Relaxed structures: WPd2Ag

In WPd2Ag, every Pd atom was replaced by Cu, Zn or Au. Each began in the structure of WPd2Ag, and the atoms and the lattice relaxed within its symmetry.

WPd2Ag (P4/mmm), relaxed in PBEsol (our DFT code):
{"group": "P4/mmm", "cell": {"a": 2.77, "c": 7.918}, "sites": [["Ag", "1b", 0, 0, 0.5], ["Pd", "2h", 0.5, 0.5, 0.2381], ["W", "1a", 0, 0, 0]]}

WPd2Ag (P4/mmm), relaxed in vdW-DF3-opt1 (Quantum ESPRESSO):
{"group": "P4/mmm", "cell": {"a": 2.781, "c": 7.961}, "sites": [["Ag", "1b", 0, 0, 0.5], ["Pd", "2h", 0.5, 0.5, 0.238], ["W", "1a", 0, 0, 0]]}

WPd2Ag (P4/mmm), relaxed in AM05 (Quantum ESPRESSO):
{"group": "P4/mmm", "cell": {"a": 2.769, "c": 7.909}, "sites": [["Ag", "1b", 0, 0, 0.5], ["Pd", "2h", 0.5, 0.5, 0.2383], ["W", "1a", 0, 0, 0]]}

WPd2Ag (P4/mmm), relaxed in r2SCAN+SOC (our DFT code):
{"group": "P4/mmm", "cell": {"a": 2.785, "c": 8.007}, "sites": [["Ag", "1b", 0, 0, 0.5], ["Pd", "2h", 0.5, 0.5, 0.237], ["W", "1a", 0, 0, 0]]}

WPd2Ag (P4/mmm), relaxed in HSE06 (our DFT code):
{"group": "P4/mmm", "cell": {"a": 2.799, "c": 7.924}, "sites": [["Ag", "1b", 0, 0, 0.5], ["Pd", "2h", 0.5, 0.5, 0.2349], ["W", "1a", 0, 0, 0]]}

WPd2Ag (P4/mmm), relaxed in optB88-vdW (CP2K):
{"group": "P4/mmm", "cell": {"a": 2.814, "c": 8.09}, "sites": [["Ag", "1b", 0, 0, 0.5], ["Pd", "2h", 0.5, 0.5, 0.2351], ["W", "1a", 0, 0, 0]]}

WCu2Ag (P4/mmm), relaxed in PBEsol (our DFT code):
{"group": "P4/mmm", "cell": {"a": 2.684, "c": 7.652}, "sites": [["Ag", "1b", 0, 0, 0.5], ["Cu", "2h", 0.5, 0.5, 0.2461], ["W", "1a", 0, 0, 0]]}

WCu2Ag (P4/mmm), relaxed in vdW-DF3-opt1 (Quantum ESPRESSO):
{"group": "P4/mmm", "cell": {"a": 2.69, "c": 7.663}, "sites": [["Ag", "1b", 0, 0, 0.5], ["Cu", "2h", 0.5, 0.5, 0.2457], ["W", "1a", 0, 0, 0]]}

WCu2Ag (P4/mmm), relaxed in AM05 (Quantum ESPRESSO):
{"group": "P4/mmm", "cell": {"a": 2.68, "c": 7.62}, "sites": [["Ag", "1b", 0, 0, 0.5], ["Cu", "2h", 0.5, 0.5, 0.2463], ["W", "1a", 0, 0, 0]]}

WCu2Ag (P4/mmm), relaxed in r2SCAN+SOC (our DFT code):
{"group": "P4/mmm", "cell": {"a": 2.695, "c": 7.723}, "sites": [["Ag", "1b", 0, 0, 0.5], ["Cu", "2h", 0.5, 0.5, 0.2453], ["W", "1a", 0, 0, 0]]}

WCu2Ag (P4/mmm), relaxed in HSE06 (our DFT code):
{"group": "P4/mmm", "cell": {"a": 2.688, "c": 7.896}, "sites": [["Ag", "1b", 0, 0, 0.5], ["Cu", "2h", 0.5, 0.5, 0.244], ["W", "1a", 0, 0, 0]]}

WCu2Ag (P4/mmm), relaxed in optB88-vdW (CP2K):
{"group": "P4/mmm", "cell": {"a": 2.725, "c": 7.883}, "sites": [["Ag", "1b", 0, 0, 0.5], ["Cu", "2h", 0.5, 0.5, 0.2427], ["W", "1a", 0, 0, 0]]}

WZn2Ag (P4/mmm), relaxed in PBEsol (our DFT code):
{"group": "P4/mmm", "cell": {"a": 2.693, "c": 8.129}, "sites": [["Ag", "1b", 0, 0, 0.5], ["W", "1a", 0, 0, 0], ["Zn", "2h", 0.5, 0.5, 0.2489]]}

WZn2Ag (P4/mmm), relaxed in vdW-DF3-opt1 (Quantum ESPRESSO):
{"group": "P4/mmm", "cell": {"a": 2.7, "c": 8.137}, "sites": [["Ag", "1b", 0, 0, 0.5], ["W", "1a", 0, 0, 0], ["Zn", "2h", 0.5, 0.5, 0.2484]]}

WZn2Ag (P4/mmm), relaxed in AM05 (Quantum ESPRESSO):
{"group": "P4/mmm", "cell": {"a": 2.687, "c": 8.106}, "sites": [["Ag", "1b", 0, 0, 0.5], ["W", "1a", 0, 0, 0], ["Zn", "2h", 0.5, 0.5, 0.2491]]}

WZn2Ag (P4/mmm), relaxed in r2SCAN+SOC (our DFT code):
{"group": "P4/mmm", "cell": {"a": 2.703, "c": 8.214}, "sites": [["Ag", "1b", 0, 0, 0.5], ["W", "1a", 0, 0, 0], ["Zn", "2h", 0.5, 0.5, 0.2478]]}

WZn2Ag (P4/mmm), relaxed in HSE06 (our DFT code):
{"group": "P4/mmm", "cell": {"a": 2.705, "c": 8.362}, "sites": [["Ag", "1b", 0, 0, 0.5], ["W", "1a", 0, 0, 0], ["Zn", "2h", 0.5, 0.5, 0.2456]]}

WAu2Ag (P4/mmm), relaxed in PBEsol (our DFT code):
{"group": "P4/mmm", "cell": {"a": 2.819, "c": 8.243}, "sites": [["Ag", "1b", 0, 0, 0.5], ["Au", "2h", 0.5, 0.5, 0.2411], ["W", "1a", 0, 0, 0]]}

WAu2Ag (P4/mmm), relaxed in vdW-DF3-opt1 (Quantum ESPRESSO):
{"group": "P4/mmm", "cell": {"a": 2.831, "c": 8.282}, "sites": [["Ag", "1b", 0, 0, 0.5], ["Au", "2h", 0.5, 0.5, 0.2413], ["W", "1a", 0, 0, 0]]}

WAu2Ag (P4/mmm), relaxed in AM05 (Quantum ESPRESSO):
{"group": "P4/mmm", "cell": {"a": 2.812, "c": 8.241}, "sites": [["Ag", "1b", 0, 0, 0.5], ["Au", "2h", 0.5, 0.5, 0.2414], ["W", "1a", 0, 0, 0]]}

WAu2Ag (P4/mmm), relaxed in r2SCAN+SOC (our DFT code):
{"group": "P4/mmm", "cell": {"a": 2.833, "c": 8.321}, "sites": [["Ag", "1b", 0, 0, 0.5], ["Au", "2h", 0.5, 0.5, 0.2399], ["W", "1a", 0, 0, 0]]}

WAu2Ag (P4/mmm), relaxed in HSE06 (our DFT code):
{"group": "P4/mmm", "cell": {"a": 2.821, "c": 8.45}, "sites": [["Ag", "1b", 0, 0, 0.5], ["Au", "2h", 0.5, 0.5, 0.2389], ["W", "1a", 0, 0, 0]]}

WCu2Ag (P4/mmm), held on the lattice of WPd2Ag, relaxed in r2SCAN (our DFT code):
{"group": "P4/mmm", "cell": {"a": 2.784, "c": 8.018}, "sites": [["Ag", "1b", 0, 0, 0.5], ["Cu", "2h", 0.5, 0.5, 0.2367], ["W", "1a", 0, 0, 0]]}

WCu2Ag (P4/mmm), held on the lattice of WPd2Ag, relaxed in PBEsol (our DFT code):
{"group": "P4/mmm", "cell": {"a": 2.77, "c": 7.918}, "sites": [["Ag", "1b", 0, 0, 0.5], ["Cu", "2h", 0.5, 0.5, 0.2389], ["W", "1a", 0, 0, 0]]}

WCu2Ag (P4/mmm), held on the lattice of WPd2Ag, relaxed in vdW-DF3-opt1 (Quantum ESPRESSO):
{"group": "P4/mmm", "cell": {"a": 2.781, "c": 7.963}, "sites": [["Ag", "1b", 0, 0, 0.5], ["Cu", "2h", 0.5, 0.5, 0.2378], ["W", "1a", 0, 0, 0]]}

WCu2Ag (P4/mmm), held on the lattice of WPd2Ag, relaxed in AM05 (Quantum ESPRESSO):
{"group": "P4/mmm", "cell": {"a": 2.769, "c": 7.909}, "sites": [["Ag", "1b", 0, 0, 0.5], ["Cu", "2h", 0.5, 0.5, 0.2388], ["W", "1a", 0, 0, 0]]}

WCu2Ag (P4/mmm), held on the lattice of WPd2Ag, relaxed in r2SCAN+SOC (our DFT code):
{"group": "P4/mmm", "cell": {"a": 2.785, "c": 8.007}, "sites": [["Ag", "1b", 0, 0, 0.5], ["Cu", "2h", 0.5, 0.5, 0.237], ["W", "1a", 0, 0, 0]]}

WCu2Ag (P4/mmm), held on the lattice of WPd2Ag, relaxed in HSE06 (our DFT code):
{"group": "P4/mmm", "cell": {"a": 2.799, "c": 7.924}, "sites": [["Ag", "1b", 0, 0, 0.5], ["Cu", "2h", 0.5, 0.5, 0.2383], ["W", "1a", 0, 0, 0]]}
